Relaxed structures from a DFT study of interstitial As in Ga2O3 (C2/m)

They can include metastable forms and reference structures, such as a clean host or a free molecule. Learned potentials proposed many of the starting structures, and made any amorphous part.

A periodic cell (AsGa32O48, net moment 1 μB), relaxed in HSE06:
81
Lattice="7.5168 1.5199 -5.6385 -6.1282 7.5993 -0.0024 4.7396 7.5993 5.6432" pbc="T T T"
O 3.429 6.079 -5.285
Ga 5.297 3.045 -4.629
Ga 5.326 6.06 -4.606
O 7.187 3.034 -4.338
O 1.111 7.615 -4.31
Ga 8.263 4.491 -3.978
Ga 2.087 6.093 -3.999
Ga 2.094 9.144 -4.021
O 4.963 1.507 -3.532
O 4.941 4.564 -3.467
O 5.011 7.628 -3.511
As 3.994 10.51 -2.938
O 2.561 3.053 -2.232
O 2.538 6.104 -2.224
O 8.694 7.583 -2.215
O 2.281 9.138 -2.117
O 2.309 12.17 -2.105
Ga -0.665 9.1 -1.798
Ga 5.451 4.62 -1.726
Ga -0.674 6.054 -1.71
Ga 5.365 7.667 -1.708
O 0.311 4.553 -1.381
O 6.362 6.159 -1.382
O 0.269 7.574 -1.407
O 0.191 10.657 -1.385
O 6.451 9.105 -1.313
O 6.418 12.164 -1.326
Ga 5.465 10.624 -1.188
Ga 2.22 1.498 -1.123
Ga 2.208 4.571 -1.088
Ga 8.352 9.112 -1.077
Ga 8.276 6.118 -1.013
Ga 2.155 7.593 -0.998
Ga 2.006 10.659 -0.838
O -2.039 9.07 -0.582
O 4.105 4.615 -0.435
O -2.022 6.007 -0.44
O 4.045 7.659 -0.379
O 10.209 9.125 -0.409
O 4.071 13.671 -0.384
O 3.986 10.657 -0.072
O 2.078 3.05 0.289
O 2.062 6.06 0.338
O -4.076 7.542 0.257
O 8.16 7.608 0.341
O 8.141 10.647 0.349
O 1.95 9.128 0.436
O 1.996 12.222 0.417
Ga -2.062 7.498 0.782
Ga -2.091 10.732 0.804
Ga 3.922 6.11 1.016
Ga 3.944 15.191 0.976
Ga 3.874 12.161 1.145
Ga 3.82 9.154 1.17
O 5.803 6.125 1.347
O -0.206 7.49 1.258
O -0.223 10.727 1.252
O -0.259 4.494 1.35
O 5.793 9.168 1.37
O 5.818 12.171 1.383
Ga 6.793 7.646 1.605
Ga 0.744 5.998 1.655
Ga 0.529 9.111 1.691
Ga 6.829 10.662 1.67
Ga 0.672 12.231 1.7
O -1.972 9.122 1.809
O 3.598 4.531 2.136
O 3.551 7.591 2.21
O 3.573 13.708 2.184
O 3.497 10.663 2.342
O 1.091 9.125 3.427
O 1.126 12.163 3.45
O 1.119 15.169 3.365
Ga -2.139 12.119 3.926
Ga 4.053 7.579 3.969
Ga 4.065 10.625 4.058
O -1.137 13.636 4.223
O 5.048 9.095 4.252
Ga 0.812 10.644 4.596
Ga 0.764 13.671 4.567
O 2.685 10.631 5.289

A periodic cell (AsGa32O48, charge -1), relaxed in HSE06:
81
Lattice="7.5168 1.5199 -5.6385 -6.1282 7.5993 -0.0024 4.7396 7.5993 5.6432" pbc="T T T"
O 3.394 6.092 -5.28
Ga 5.333 6.043 -4.655
Ga 5.239 3.059 -4.569
Ga 1.912 9.114 -4.481
O 7.135 3.102 -4.418
O 1.013 7.524 -4.401
Ga 8.229 4.523 -3.962
Ga 2.103 6.099 -3.938
O 5.147 7.503 -3.537
O 4.995 1.507 -3.446
O 4.924 4.571 -3.437
As 2.594 9.117 -2.325
O 2.539 3.004 -2.231
O 2.53 5.958 -2.167
O 8.684 7.632 -2.209
O 2.509 12.269 -2.193
O 4.286 9.131 -2.064
Ga 5.366 4.623 -1.669
Ga -0.724 6.039 -1.681
Ga 5.378 7.678 -1.658
Ga -0.699 9.118 -1.667
Ga 5.381 10.592 -1.66
Ga 5.404 13.672 -1.638
O 0.266 4.521 -1.373
O 6.369 6.127 -1.352
O 0.228 7.559 -1.364
O 0.202 10.693 -1.372
O 6.376 12.147 -1.35
O 6.518 9.134 -1.293
Ga 2.247 1.488 -1.123
Ga 8.288 6.155 -1.056
Ga 2.161 4.471 -1.029
Ga 8.346 9.148 -1.045
Ga 2.124 7.399 -0.869
Ga 2.099 10.838 -0.881
O -2.053 6.046 -0.416
O -2.041 9.109 -0.415
O 10.205 9.127 -0.357
O 4.045 13.702 -0.372
O 4.053 4.541 -0.348
O 4.088 7.473 -0.215
O 4.095 10.774 -0.217
O -4.052 7.587 0.197
O 2.025 2.997 0.346
O 1.972 5.998 0.415
O 8.147 7.611 0.366
O 8.144 10.656 0.401
O 1.989 12.248 0.396
O 2.011 9.133 0.485
Ga -2.166 10.677 0.99
Ga 3.861 15.169 1.041
Ga 3.907 6.076 1.098
Ga -2.196 7.605 1.073
Ga 3.866 9.136 1.064
Ga 3.943 12.166 1.08
O -0.275 4.503 1.335
O -0.258 10.671 1.34
O 5.811 6.082 1.419
O -0.285 7.604 1.362
O 5.778 9.13 1.393
O 5.838 12.19 1.418
Ga 6.774 7.615 1.612
Ga 0.611 6.05 1.697
Ga 0.659 9.133 1.727
Ga 6.771 10.647 1.651
Ga 0.673 12.183 1.694
O -2.376 9.227 2.102
O 3.586 4.566 2.219
O 3.504 7.601 2.233
O 3.544 13.661 2.202
O 3.552 10.651 2.262
O 1.134 12.143 3.449
O 1.183 15.184 3.35
O 1.157 9.16 3.477
Ga 3.998 7.586 3.954
Ga 4.018 10.597 4.015
O 5.033 9.076 4.265
O -1.106 13.689 4.261
Ga 0.841 13.675 4.533
Ga 0.751 10.652 4.626
O 2.652 10.646 5.275

A periodic cell (AsGa32O48, net moment 1 μB), relaxed in HSE06:
81
Lattice="7.5168 1.5199 -5.6385 -6.1282 7.5993 -0.0024 4.7396 7.5993 5.6432" pbc="T T T"
O 3.395 6.115 -5.236
Ga 5.289 3.088 -4.601
Ga 5.28 6.089 -4.581
O 7.198 3.071 -4.279
O 1.077 7.617 -4.185
Ga 2.056 9.155 -3.968
Ga 2.171 6.169 -3.868
O 4.907 1.586 -3.486
O 4.905 7.614 -3.451
O 4.904 4.579 -3.438
O 2.618 12.158 -2.269
O 8.651 7.605 -2.213
O 2.546 9.143 -2.203
O 2.597 3.03 -2.138
O 2.602 6.133 -2.115
Ga 5.373 10.526 -1.763
Ga 5.429 4.547 -1.676
Ga 5.358 7.569 -1.683
Ga -0.761 9.087 -1.726
Ga -0.674 6.122 -1.556
O 6.378 6.093 -1.494
O 0.232 10.592 -1.489
O 6.365 9.064 -1.369
O 0.337 4.588 -1.335
O 0.301 7.64 -1.311
Ga 8.294 6.069 -1.103
Ga 2.117 10.658 -1.085
O 6.104 12.082 -1.083
Ga 2.185 1.509 -1.022
Ga 2.231 4.574 -1.015
Ga 2.186 7.647 -0.998
Ga 8.269 9.102 -1.048
O 4.151 13.805 -0.455
O 4.106 4.561 -0.359
O -2.099 6.061 -0.363
O -2.058 9.076 -0.387
O 10.159 9.199 -0.381
O 4.07 10.533 -0.406
O 4.075 7.608 -0.336
O 1.702 12.166 0.036
O 8.141 7.604 0.327
O 2.049 3.051 0.367
O 2.033 6.069 0.39
O -4.116 7.615 0.383
O 2.01 9.119 0.364
O 8.127 10.647 0.363
Ga 4.549 12.185 0.413
Ga 3.919 6.071 1.036
Ga -2.22 7.582 1.011
Ga -2.205 10.627 1.002
Ga 3.927 15.282 0.982
Ga 3.923 9.059 1.054
O -0.318 4.557 1.344
O 5.816 6.117 1.347
O -0.325 10.598 1.323
O -0.318 7.575 1.371
O 5.842 9.148 1.412
Ga 0.698 3.053 1.641
Ga 0.61 12.153 1.625
O 6.02 12.187 1.55
Ga 0.68 6.067 1.663
Ga 6.834 7.605 1.662
Ga 0.674 9.102 1.654
Ga 6.915 10.604 1.751
O -2.559 9.105 2.141
As 3.007 12.19 2.134
O 3.652 4.545 2.182
O 3.555 7.545 2.206
O 3.379 10.227 2.43
O 3.425 14.114 2.397
O 0.929 9.142 3.469
O 0.402 12.114 3.547
O 1.064 15.192 3.454
Ga -1.854 12.245 3.869
Ga 3.979 7.702 3.964
Ga 4.047 10.668 4.096
O 5.033 9.158 4.346
O -1.193 13.837 4.425
Ga 0.709 13.713 4.643
Ga 0.675 10.614 4.688
O 2.622 10.683 5.29

A periodic cell (AsGa32O48, charge -3), relaxed in HSE06:
81
Lattice="7.5168 1.5199 -5.6385 -6.1282 7.5993 -0.0024 4.7396 7.5993 5.6432" pbc="T T T"
O 3.405 6.162 -5.282
Ga 5.236 3.059 -4.615
Ga 5.266 6.034 -4.578
O 7.126 3.035 -4.262
O 1.073 7.65 -4.306
Ga 8.199 4.514 -4.025
Ga 2.085 6.147 -4.006
Ga 2.112 9.186 -4.005
O 4.926 1.518 -3.502
O 4.987 7.52 -3.462
O 4.858 4.525 -3.391
As 4.375 10.599 -3.403
O 2.492 3.059 -2.254
O 2.446 6.058 -2.209
O 8.565 7.575 -2.202
O 2.341 9.029 -2.168
O 2.36 12.179 -2.194
Ga 5.383 4.5 -1.659
Ga -0.812 6.042 -1.749
Ga 5.273 7.512 -1.678
Ga -0.723 9.098 -1.746
Ga 5.685 10.556 -1.553
O 0.195 7.544 -1.455
O 0.091 4.508 -1.439
O 6.318 6.031 -1.357
O 0.25 10.602 -1.365
O 6.41 12.291 -1.246
Ga 2.082 1.523 -1.115
Ga 1.998 4.529 -1.107
Ga 2.191 10.609 -1.051
Ga 8.225 6.056 -1.048
Ga 2.06 7.558 -1
Ga 8.133 9.022 -0.979
O 6.187 8.84 -0.91
O -2.085 9.139 -0.53
O 4.047 4.541 -0.368
O -2.079 6.122 -0.391
O 3.942 7.531 -0.382
O 10.089 9.109 -0.417
O 4.083 10.652 -0.38
O 4.033 13.693 -0.427
O -2.085 3.097 -0.215
O -4.319 7.574 0.13
O 1.843 3.098 0.169
O 1.945 6.021 0.317
O 2.004 12.177 0.342
O 8.133 7.546 0.376
O 2.011 9.145 0.368
O 8.094 10.627 0.363
Ga -2.035 7.547 0.899
Ga -2.136 10.709 0.937
Ga 3.963 12.21 0.921
Ga 3.862 6.098 0.996
Ga 3.9 9.175 0.991
Ga 3.92 15.222 0.99
O -0.161 7.61 1.203
O 5.789 6.086 1.333
O 5.856 12.245 1.331
O -0.33 4.532 1.392
O -0.246 10.664 1.392
O 5.774 9.126 1.512
Ga 6.759 7.611 1.625
Ga 0.648 6.05 1.652
Ga 6.731 10.681 1.653
Ga 0.701 12.199 1.659
Ga 0.818 9.17 1.857
O 3.841 10.761 2.042
O 3.497 7.611 2.13
O 3.544 13.706 2.114
O 3.507 4.638 2.152
O 2.054 9.722 3.279
O 1.129 12.252 3.436
O 1.125 15.201 3.369
O -0.018 8.792 3.475
Ga 3.907 7.636 3.916
Ga 3.741 10.562 3.851
Ga -2.15 12.163 3.906
O 4.886 9.14 4.217
O -1.221 13.711 4.166
Ga 0.814 10.573 4.489
Ga 0.687 13.712 4.58

A periodic cell (AsGa32O48, charge -2, net moment 1 μB), relaxed in HSE06:
81
Lattice="7.5168 1.5199 -5.6385 -6.1282 7.5993 -0.0024 4.7396 7.5993 5.6432" pbc="T T T"
O 3.423 6.107 -5.28
Ga 5.26 3.014 -4.653
Ga 5.279 6.034 -4.58
O 7.167 3.026 -4.289
O 1.065 7.613 -4.348
Ga 8.202 4.524 -4.014
Ga 2.054 6.101 -4.023
Ga 2.077 9.128 -4.024
O 4.915 1.523 -3.505
O 4.907 4.509 -3.453
O 5.051 7.537 -3.443
As 4.505 10.605 -3.294
O 8.547 7.644 -2.266
O 2.552 3.072 -2.232
O 2.511 6.089 -2.247
O 2.399 9.102 -2.197
O 2.418 12.182 -2.2
Ga 5.403 4.542 -1.7
Ga -0.742 6.081 -1.721
Ga -0.723 9.11 -1.747
O 0.273 7.586 -1.595
Ga 5.379 7.606 -1.64
O 0.238 4.574 -1.407
O 6.358 6.06 -1.392
O 0.243 10.626 -1.401
Ga 5.633 10.548 -1.277
Ga 8.197 9.234 -1.236
O 6.45 12.241 -1.226
Ga 2.167 1.514 -1.126
Ga 2.146 4.577 -1.093
Ga 8.266 6.12 -1.049
Ga 2.118 7.599 -1.033
Ga 2.145 10.635 -1.017
O 6.31 8.848 -0.681
O -2.081 9.108 -0.511
O 4.062 4.575 -0.405
O -2.09 6.059 -0.441
O 3.983 7.592 -0.383
O 10.134 9.11 -0.403
O 4.052 13.663 -0.428
O 4.049 10.642 -0.204
O 1.936 3.096 0.236
O -4.205 7.537 0.205
O 2.009 6.052 0.309
O 8.093 10.649 0.312
O 1.996 12.175 0.333
O 8.175 7.505 0.376
O 1.954 9.145 0.381
Ga -2.111 7.493 0.886
O -0.196 7.515 0.896
Ga -2.189 10.769 0.948
Ga 3.884 6.156 1.009
Ga 3.881 12.177 1.044
Ga 3.88 15.204 0.984
Ga 3.797 9.19 1.129
O -0.318 4.516 1.342
O 5.789 6.139 1.314
O -0.293 10.719 1.308
O 5.799 12.179 1.387
Ga 6.752 7.692 1.54
Ga 0.639 6.061 1.58
Ga 0.669 12.23 1.62
Ga 0.553 9.114 1.749
O 5.699 9.199 1.653
Ga 6.796 10.667 1.668
O 3.545 4.676 2.161
O 3.508 7.626 2.192
O 3.556 13.687 2.156
O 3.5 10.732 2.256
O -0.66 8.492 3.021
O 1.105 15.215 3.335
O 1.522 9.274 3.418
O 1.108 12.223 3.397
Ga -2.125 12.131 3.922
Ga 3.969 7.615 3.963
Ga 3.988 10.64 3.995
O -1.176 13.683 4.192
O 4.961 9.125 4.3
Ga 0.843 10.691 4.542
Ga 0.727 13.724 4.52
O 2.684 10.679 5.325

A periodic cell (AsGa32O48, charge +5), relaxed in DD-RSH-CAM:
81
Lattice="7.5168 1.5199 -5.6385 -6.1282 7.5993 -0.0024 4.7396 7.5993 5.6432" pbc="T T T"
O 3.425 6.081 -5.258
Ga 5.359 3.06 -4.668
Ga 5.316 6.052 -4.554
O 7.267 3.059 -4.337
O 1.114 7.585 -4.287
Ga 8.131 4.63 -3.966
Ga 2.045 6.049 -4
Ga 2.013 9.117 -3.91
O 5.045 1.512 -3.573
O 5.08 4.497 -3.396
O 5.019 7.576 -3.419
Ga 4.017 1.503 -2.172
O 2.659 2.856 -2.157
O 2.509 6.034 -2.223
O 8.554 7.664 -2.242
O 2.578 9.116 -2.173
O 2.49 12.185 -2.219
Ga 5.508 7.531 -1.671
Ga 5.498 10.645 -1.729
Ga 5.465 4.443 -1.611
Ga -0.661 6.182 -1.624
O 0.311 4.598 -1.415
O 6.398 12.177 -1.353
O 6.411 5.993 -1.316
O 6.37 9.102 -1.295
O 0.311 7.779 -1.215
O 0.311 10.443 -1.217
Ga 8.321 6.11 -1.084
Ga 2.273 7.547 -1.143
Ga 2.28 10.692 -1.118
Ga 2.201 4.588 -0.999
Ga 8.281 9.101 -0.972
Ga 1.784 1.521 -0.791
O 4.064 4.519 -0.354
O -2.062 6.132 -0.38
O 4.117 7.608 -0.358
O -1.772 9.122 -0.357
O 10.199 9.099 -0.403
O 4.116 10.599 -0.371
O 4.087 13.678 -0.382
As -0.006 9.121 0.002
O 2.006 3.035 0.36
O 2.055 6.129 0.356
O -4.121 7.643 0.371
O 8.184 7.551 0.35
O 1.759 9.119 0.36
O 8.181 10.661 0.405
O 2.055 12.103 0.381
Ga 4.35 9.122 0.787
Ga 3.922 6.057 1.003
Ga 3.894 12.213 1.029
Ga 3.973 15.169 0.974
Ga -2.29 7.551 1.12
Ga -2.284 10.696 1.145
O -0.324 7.797 1.216
O -0.325 10.465 1.216
O -0.29 4.647 1.318
O 5.814 6.044 1.418
O 5.789 12.1 1.437
O 5.999 9.074 1.468
Ga 0.653 6.199 1.611
Ga 0.654 12.057 1.624
Ga 6.894 7.486 1.656
Ga 6.873 10.663 1.676
O 3.611 4.611 2.226
O 3.469 7.783 2.16
O -2.588 9.126 2.176
Ga 2.116 9.136 2.175
O 3.464 10.484 2.182
O 3.642 13.713 2.235
O 1.093 12.125 3.407
O 1.276 15.354 3.461
O 1.076 9.128 3.568
Ga 3.995 7.578 3.971
Ga 3.973 10.753 3.99
Ga -2.05 12.192 3.999
O 4.869 9.166 4.182
O -1.051 13.739 4.206
Ga 0.842 13.625 4.613
Ga 0.762 10.669 4.665
O 2.68 10.686 5.292

A periodic cell (AsGa32O48, charge +4, net moment 1 μB), relaxed in DD-RSH-CAM:
81
Lattice="7.5168 1.5199 -5.6385 -6.1282 7.5993 -0.0024 4.7396 7.5993 5.6432" pbc="T T T"
O 3.424 6.164 -5.24
Ga 1.357 9.233 -5.224
Ga 5.388 6.012 -4.695
Ga 5.184 3.127 -4.45
O 7.079 3.103 -4.242
O 1.04 7.657 -4.245
Ga 8.203 4.513 -3.95
Ga 1.964 6.035 -4.009
O 4.922 1.531 -3.415
O 4.931 4.68 -3.394
As 3.233 8.184 -3.442
O 4.927 7.837 -3.28
O 2.487 3.099 -2.239
O 2.439 6.133 -2.203
O 2.549 12.158 -2.187
O 8.725 7.63 -2.122
O 2.672 9.058 -2.148
Ga -0.626 9.145 -1.695
Ga 5.446 10.684 -1.662
Ga 5.455 4.592 -1.637
Ga -0.673 6.06 -1.601
Ga 5.426 13.712 -1.596
Ga 5.548 7.631 -1.438
O 0.324 10.667 -1.394
O 0.265 4.518 -1.309
O 6.466 6.094 -1.342
O 0.269 7.604 -1.313
O 6.447 9.179 -1.318
O 6.429 12.198 -1.345
Ga 2.287 1.644 -1.131
Ga 2.18 4.571 -1.026
Ga 8.381 6.084 -1.025
Ga 8.324 9.139 -0.985
Ga 2.19 10.734 -0.965
Ga 2.112 7.546 -0.839
O 4.089 4.556 -0.357
O 4.081 7.569 -0.36
O -2.025 9.116 -0.407
O 4.087 10.632 -0.374
O -2.039 6.144 -0.254
O 10.362 9.124 -0.331
O 4.084 13.687 -0.303
O 2.039 9.151 0.326
O 2.042 2.985 0.367
O 2.036 6.022 0.379
O 8.169 7.639 0.421
O 8.173 10.646 0.388
O 2.053 12.169 0.406
O -4.236 7.535 0.694
Ga -1.882 7.758 0.926
Ga 3.969 6.04 0.998
Ga 3.95 9.15 0.977
Ga -2.187 10.684 1.095
Ga 3.896 12.142 1.107
Ga 3.829 15.148 1.146
O -0.292 4.571 1.447
O 5.849 6.102 1.423
O -0.134 7.593 1.428
O 5.829 9.086 1.424
O -0.263 10.628 1.373
O 5.79 12.127 1.351
Ga 6.779 10.627 1.627
Ga 0.772 6.034 1.748
Ga 6.841 7.6 1.738
Ga 0.783 9.159 1.712
Ga 0.677 12.164 1.662
O 3.489 7.598 2.036
O 3.644 4.597 2.248
O -2.428 9.107 2.17
O 3.634 10.583 2.238
O 3.585 13.651 2.285
O 1.124 12.158 3.442
O 1.206 9.111 3.485
O 1.097 15.21 3.558
Ga 3.867 7.571 3.726
Ga 4.046 10.587 4.018
O 4.986 8.965 4.42
O -1.149 13.803 4.386
Ga 0.81 10.629 4.576
Ga 0.831 13.615 4.555
O 2.669 10.677 5.276

A periodic cell (AsGa32O48, charge +3), relaxed in DD-RSH-CAM:
81
Lattice="7.5168 1.5199 -5.6385 -6.1282 7.5993 -0.0024 4.7396 7.5993 5.6432" pbc="T T T"
O 3.429 6.116 -5.292
Ga 1.34 9.182 -5.197
Ga 5.389 6.027 -4.697
Ga 5.177 3.134 -4.462
O 0.892 7.611 -4.317
O 7.07 3.082 -4.246
Ga 8.188 4.499 -3.957
Ga 1.998 6.123 -3.955
As 3.27 8.165 -3.46
O 4.888 1.545 -3.412
O 4.935 4.69 -3.388
O 5.023 7.895 -3.317
O 2.466 3.06 -2.207
O 2.748 9.115 -2.159
O 2.542 12.148 -2.202
O 2.366 6.04 -2.118
O 8.711 7.629 -2.115
Ga -0.638 9.141 -1.7
Ga 5.457 10.687 -1.661
Ga 5.454 4.584 -1.629
Ga -0.667 6.049 -1.611
Ga 5.418 13.718 -1.584
Ga 5.569 7.643 -1.47
O 0.325 10.657 -1.404
O 0.231 4.497 -1.278
O 6.464 6.091 -1.344
O 0.276 7.604 -1.336
O 6.464 9.19 -1.304
O 6.422 12.206 -1.347
Ga 2.266 1.604 -1.079
Ga 2.153 4.534 -1.003
Ga 8.372 6.063 -1.034
Ga 8.342 9.156 -0.979
Ga 2.214 10.697 -1.005
Ga 2.13 7.519 -0.864
O 4.101 7.559 -0.381
O -2.016 9.112 -0.394
O 10.323 9.162 -0.363
O 4.113 10.648 -0.36
O 4.103 4.537 -0.34
O -2.028 6.146 -0.262
O 4.052 13.655 -0.326
O 2.058 9.137 0.313
O 2.039 2.988 0.384
O 2.05 6.018 0.415
O 8.153 7.636 0.423
O 8.158 10.66 0.4
O 2.055 12.15 0.387
O -4.235 7.572 0.629
Ga -1.859 7.757 0.945
Ga 3.973 6.037 0.997
Ga 3.961 9.152 0.962
Ga -2.17 10.69 1.1
Ga 3.916 12.144 1.091
Ga 3.779 15.129 1.165
O 5.853 6.107 1.417
O -0.1 7.607 1.416
O 5.831 9.108 1.422
O -0.243 10.636 1.369
O 5.812 12.182 1.381
O -0.29 4.569 1.455
Ga 6.829 7.616 1.741
Ga 0.811 9.173 1.707
Ga 6.772 10.662 1.656
Ga 0.697 12.174 1.657
Ga 0.777 6.035 1.755
O 3.509 7.605 2.032
O -2.406 9.127 2.173
O 3.633 10.581 2.23
O 3.653 4.601 2.255
O 3.531 13.624 2.294
O 1.125 12.171 3.436
O 1.203 9.136 3.488
O 1.096 15.205 3.552
Ga 3.865 7.59 3.73
Ga 4.027 10.574 4.015
O 4.976 8.97 4.419
O -1.163 13.81 4.38
Ga 0.796 10.659 4.601
Ga 0.834 13.624 4.567
O 2.671 10.667 5.287

A periodic cell (AsGa32O48, charge +2, net moment 1 μB), relaxed in DD-RSH-CAM:
81
Lattice="7.5168 1.5199 -5.6385 -6.1282 7.5993 -0.0024 4.7396 7.5993 5.6432" pbc="T T T"
O 3.432 6.108 -5.28
Ga 5.326 3.087 -4.589
Ga 5.316 6.091 -4.573
O 1.078 7.583 -4.251
O 7.22 3.073 -4.227
Ga 2.042 9.131 -3.999
Ga 8.206 4.577 -3.902
Ga 2.213 6.17 -3.9
O 4.972 1.594 -3.444
O 4.956 4.582 -3.425
O 4.954 7.594 -3.426
O 8.641 7.638 -2.213
O 2.489 9.109 -2.226
O 2.521 3.016 -2.121
O 2.536 6.115 -2.134
O 2.466 12.177 -2.079
Ga 5.436 10.513 -1.836
Ga 5.399 4.563 -1.657
Ga 5.386 7.568 -1.654
Ga -0.736 9.149 -1.669
Ga -0.693 6.161 -1.546
O 0.25 4.588 -1.427
O 6.396 9.067 -1.371
O 6.386 6.073 -1.336
O 0.28 7.663 -1.333
O 0.256 10.655 -1.329
O 6.124 12.162 -1.235
Ga 8.27 6.179 -1.064
Ga 2.149 10.568 -1.081
Ga 2.164 1.483 -1.027
Ga 2.165 4.567 -1.033
Ga 2.167 7.625 -1.032
Ga 8.3 9.145 -1.044
O 4.108 10.534 -0.475
O 4.088 13.785 -0.459
O 4.047 4.561 -0.384
O 4.047 7.619 -0.358
O -2.09 9.093 -0.396
O 10.191 9.154 -0.371
O -2.075 6.076 -0.34
Ga 4.806 12.153 0.229
O 1.98 3.055 0.392
O 1.982 6.09 0.36
O -4.128 7.577 0.36
O 8.146 7.599 0.357
O 2.021 9.164 0.36
O 8.175 10.632 0.36
O 1.847 12.167 0.676
Ga 3.839 6.106 0.987
Ga -2.236 7.571 1.011
Ga 3.926 9.057 1.042
Ga -2.287 10.602 0.951
Ga 3.918 15.306 1.031
O -0.297 4.562 1.394
O 5.718 6.15 1.356
O -0.326 7.61 1.37
O 5.834 9.156 1.399
O -0.433 10.567 1.38
O 6.138 12.166 1.467
Ga 0.667 9.125 1.648
Ga 0.656 6.102 1.662
Ga 6.792 7.6 1.663
Ga 0.303 12.156 1.742
Ga 6.964 10.57 1.751
As 3.186 12.17 1.855
O 3.595 4.557 2.112
O -2.626 9.088 2.118
O 3.534 7.583 2.199
O 3.378 10.353 2.392
O 3.391 13.992 2.368
O 1.053 15.184 3.441
O 0.939 9.171 3.463
O 0.881 12.127 3.476
Ga -2.129 12.29 3.83
Ga 4.004 7.638 3.959
Ga 4.056 10.615 4.113
O 5.014 9.108 4.329
O -1.149 13.727 4.268
Ga 0.751 13.696 4.622
Ga 0.773 10.641 4.677
O 2.667 10.663 5.317

A periodic cell (AsGa32O48, charge +1), relaxed in DD-RSH-CAM:
81
Lattice="7.5168 1.5199 -5.6385 -6.1282 7.5993 -0.0024 4.7396 7.5993 5.6432" pbc="T T T"
O 3.416 6.112 -5.232
Ga 5.306 3.08 -4.595
Ga 5.296 6.09 -4.588
O 7.208 3.074 -4.261
O 1.098 7.611 -4.212
Ga 8.201 4.577 -3.951
Ga 2.052 9.153 -3.975
Ga 2.184 6.17 -3.869
O 4.963 1.584 -3.464
O 4.949 4.579 -3.44
O 4.957 7.603 -3.439
O 8.618 7.621 -2.211
O 2.5 9.139 -2.202
O 2.52 12.168 -2.18
O 2.526 3.03 -2.121
O 2.539 6.126 -2.107
Ga 5.386 10.502 -1.79
Ga 5.405 4.559 -1.669
Ga 5.388 7.557 -1.664
Ga -0.739 9.131 -1.694
Ga -0.685 6.17 -1.562
O 0.247 4.594 -1.407
O 6.392 6.071 -1.406
O 6.379 9.059 -1.367
O 0.244 10.637 -1.405
O 0.291 7.666 -1.304
Ga 8.304 6.116 -1.08
Ga 2.127 10.629 -1.061
O 6.104 12.08 -1.125
Ga 2.176 1.495 -1.023
Ga 2.172 4.575 -1.013
Ga 2.18 7.648 -1.004
Ga 8.279 9.116 -1.039
O 4.155 13.809 -0.487
O 4.068 4.563 -0.376
O -2.101 6.063 -0.376
O 4.063 7.607 -0.35
O -2.077 9.093 -0.398
O 10.162 9.187 -0.375
O 4.077 10.523 -0.443
O 8.164 7.589 0.349
O 1.783 12.159 0.284
Ga 4.694 12.178 0.304
O 2.015 3.067 0.39
O 2.009 6.067 0.391
O -4.11 7.608 0.387
O 2.022 9.136 0.38
O 8.149 10.642 0.377
Ga 3.885 6.088 1.015
Ga -2.224 7.579 1.01
Ga -2.241 10.619 0.975
Ga 3.95 15.285 1
Ga 3.943 9.061 1.05
O 5.786 6.138 1.345
O -0.363 10.567 1.325
O -0.311 4.558 1.352
O -0.324 7.584 1.365
O 5.86 9.143 1.396
O 6.066 12.184 1.517
Ga 0.659 6.079 1.665
Ga 6.829 7.603 1.665
Ga 0.667 9.097 1.656
Ga 0.428 12.145 1.695
Ga 6.922 10.595 1.756
As 2.974 12.183 1.845
O -2.567 9.099 2.129
O 3.696 4.55 2.158
O 3.569 7.567 2.2
O 3.474 10.333 2.382
O 3.493 14.019 2.352
O 0.935 9.152 3.469
O 1.064 15.18 3.452
O 0.422 12.105 3.561
Ga -1.866 12.254 3.854
Ga 3.977 7.676 3.965
Ga 4.055 10.623 4.1
O 5.025 9.126 4.349
O -1.18 13.825 4.399
Ga 0.703 10.607 4.705
Ga 0.709 13.719 4.66
O 2.63 10.682 5.279

A periodic cell (AsGa32O48, net moment 1 μB), relaxed in DD-RSH-CAM:
81
Lattice="7.5168 1.5199 -5.6385 -6.1282 7.5993 -0.0024 4.7396 7.5993 5.6432" pbc="T T T"
O 3.437 6.079 -5.271
Ga 5.308 3.044 -4.635
Ga 5.332 6.057 -4.608
O 7.197 3.036 -4.337
O 1.122 7.618 -4.312
Ga 8.259 4.494 -3.97
Ga 2.079 6.091 -4.001
Ga 2.098 9.149 -4.01
O 5.011 1.505 -3.543
O 4.984 4.562 -3.469
O 5.056 7.628 -3.52
As 4.002 10.531 -2.95
O 2.519 3.053 -2.227
O 2.496 6.095 -2.219
O 8.646 7.587 -2.214
O 2.255 9.131 -2.105
O 2.278 12.171 -2.094
Ga -0.655 9.096 -1.803
Ga 5.454 4.617 -1.723
Ga -0.667 6.054 -1.713
Ga 5.379 7.664 -1.712
O 0.301 4.555 -1.369
O 6.357 6.155 -1.374
O 0.265 7.571 -1.393
O 0.182 10.655 -1.366
O 6.444 9.105 -1.298
O 6.413 12.167 -1.31
Ga 5.47 10.627 -1.167
Ga 2.217 1.494 -1.125
Ga 2.194 4.567 -1.078
Ga 8.345 9.112 -1.071
Ga 8.271 6.118 -1.009
Ga 2.154 7.588 -1.003
Ga 1.998 10.656 -0.84
O -2.044 9.062 -0.623
O -2.026 6.013 -0.454
O 4.096 4.611 -0.447
O 4.041 7.648 -0.398
O 10.201 9.124 -0.424
O 4.061 13.678 -0.4
O 3.991 10.658 -0.072
O 2.084 3.058 0.298
O -4.068 7.537 0.262
O 2.066 6.065 0.353
O 8.167 7.604 0.35
O 1.967 9.135 0.447
O 8.154 10.648 0.365
O 1.998 12.208 0.432
Ga -2.056 7.496 0.757
Ga -2.092 10.742 0.792
Ga 3.927 6.118 1.01
Ga 3.954 15.189 0.966
Ga 3.876 12.154 1.146
Ga 3.834 9.161 1.166
O -0.252 4.497 1.345
O 5.809 6.12 1.334
O -0.207 7.51 1.267
O -0.234 10.711 1.275
O 5.804 9.168 1.362
O 5.824 12.167 1.375
Ga 6.788 7.64 1.599
Ga 0.729 6.008 1.651
Ga 0.56 9.114 1.689
Ga 6.828 10.661 1.672
Ga 0.659 12.221 1.698
O -2.026 9.118 1.755
O 3.638 4.539 2.129
O 3.594 7.6 2.204
O 3.616 13.705 2.177
O 3.534 10.66 2.347
O 1.061 9.128 3.437
O 1.075 15.165 3.363
O 1.083 12.163 3.453
Ga -2.131 12.12 3.925
Ga 4.058 7.582 3.971
Ga 4.07 10.625 4.066
O -1.147 13.638 4.233
O 5.042 9.096 4.267
Ga 0.807 10.647 4.606
Ga 0.752 13.673 4.57
O 2.68 10.631 5.282
